Computed properties of Sc2CN (R-3m)

The starting structure is that of HfN (Fm-3m), with Hf replaced by Sc and half of the N replaced by C in one ordered arrangement.

We optimised the atoms and lattice with plane-wave PBE in our DFT code, keeping the symmetry. For comparison we relaxed it with the machine-learned potential PET-OMat-S, r2SCAN (our DFT code) and RPBE (VASP).

Computing times, on virtual CPUs of a shared Intel Xeon (Granite Rapids) server
Method | k-points | One run
PBE (our DFT code) | 13×13×13 | 32 s on 1 CPU
RPBE (VASP) | 13×13×13 | not given
r2SCAN (our DFT code) | 13×13×13 | 56 s on 1 CPU
PET-OMat-S | n/a | under 1 s on 1 CPU
One run is the wall time to compute the 4-atom cell from scratch, at fixed geometry with those k-points, plus any analysis of its bands, orbitals and charges, which differs between methods.

The density of states is a broadened average over interpolated bands, and can be 20% or more from the value at the Fermi level itself. The formation energy's elemental references include diamond-cubic C. The Fermi velocity is from interpolated bands, which at times puts it 10 to 20% too low.

data_Sc2CN
_symmetry_space_group_name_H-M 'R-3m'
_symmetry_Int_Tables_number 166
_cell_length_a 3.207
_cell_length_b 3.207
_cell_length_c 16.377
_cell_angle_alpha 90
_cell_angle_beta 90
_cell_angle_gamma 120
loop_
_atom_site_label
_atom_site_fract_x
_atom_site_fract_y
_atom_site_fract_z
C1 0 0 0.5
N1 0 0 0
Sc1 0 0 0.254

Formation energy (eV/atom): PBE gives −1.029, PET-OMat-S gives −1.060, r2SCAN gives −1.231
Volume per atom (Å³): PBE gives 12.16, PET-OMat-S gives 12.20, r2SCAN gives 12.10, RPBE gives 12.49
Bulk modulus (GPa): PBE gives 173, PET-OMat-S gives 178
Density of states at E_F (states/eV per atom): PBE gives 0.51, r2SCAN gives 0.46, RPBE gives 0.51
Shear modulus (GPa): PBE gives 93, PET-OMat-S gives 79
Debye temperature from elasticity (K): PBE gives 698, PET-OMat-S gives 646
Highest phonon at Γ (cm⁻¹): PBE gives 604, PET-OMat-S gives 583
Mean Fermi velocity (10⁵ m/s): PBE gives 4.1, r2SCAN gives 4.3, RPBE gives 4.1

It has no band gap in PBE, and the states at the Fermi level are mainly C p and Sc d.

At 0 K, PBE finds no imaginary vibration at the zone centre.